Relaxed structures: TaMnGe4

A uniaxial stress strained TaMnGe4 along [010]. Positive strain is tensile. Indices refer to the conventional cell of the ordered crystal (C2/m). On the tetragonal axes of the simpler crystal in which Mn and Ta aren't told apart, [010] is of the type <100>. The atoms and the rest of the lattice relaxed, so that the only stress is the imposed one.

TaMnGe4 (C2/m), -1.2% uniaxial strain along [010], spin-polarized, relaxed in PBEsol (GPAW):
{"group": "C2/m", "cell": {"a": 8.871, "b": 3.278, "c": 6.518, "beta": 111.37}, "sites": [["Ge", "4i", 0.1559, 0.5, 0.3429], ["Ge", "4i", 0.1643, 0.5, 0.8192], ["Mn", "2c", 0, 0, 0.5], ["Ta", "2a", 0, 0, 0]]}

TaMnGe4 (C2/m), +1.2% uniaxial strain along [010], spin-polarized, relaxed in PBEsol (GPAW):
{"group": "C2/m", "cell": {"a": 8.832, "b": 3.357, "c": 6.446, "beta": 111.24}, "sites": [["Ge", "4i", 0.1563, 0.5, 0.3423], ["Ge", "4i", 0.1642, 0.5, 0.8201], ["Mn", "2c", 0, 0, 0.5], ["Ta", "2a", 0, 0, 0]]}

TaMnGe4 (C2/m), +2.4% uniaxial strain along [010], spin-polarized, relaxed in PBEsol (GPAW):
{"group": "C2/m", "cell": {"a": 8.817, "b": 3.397, "c": 6.413, "beta": 111.16}, "sites": [["Ge", "4i", 0.1564, 0.5, 0.342], ["Ge", "4i", 0.1641, 0.5, 0.8205], ["Mn", "2c", 0, 0, 0.5], ["Ta", "2a", 0, 0, 0]]}

TaMnGe4 (C2/m), +2.4% uniaxial strain along [010], other dimensions held, spin-polarized, relaxed in PBEsol (GPAW):
{"group": "C2/m", "cell": {"a": 8.85, "b": 3.397, "c": 6.482, "beta": 111.3}, "sites": [["Ge", "4i", 0.1564, 0.5, 0.3419], ["Ge", "4i", 0.164, 0.5, 0.8207], ["Mn", "2c", 0, 0, 0.5], ["Ta", "2a", 0, 0, 0]]}
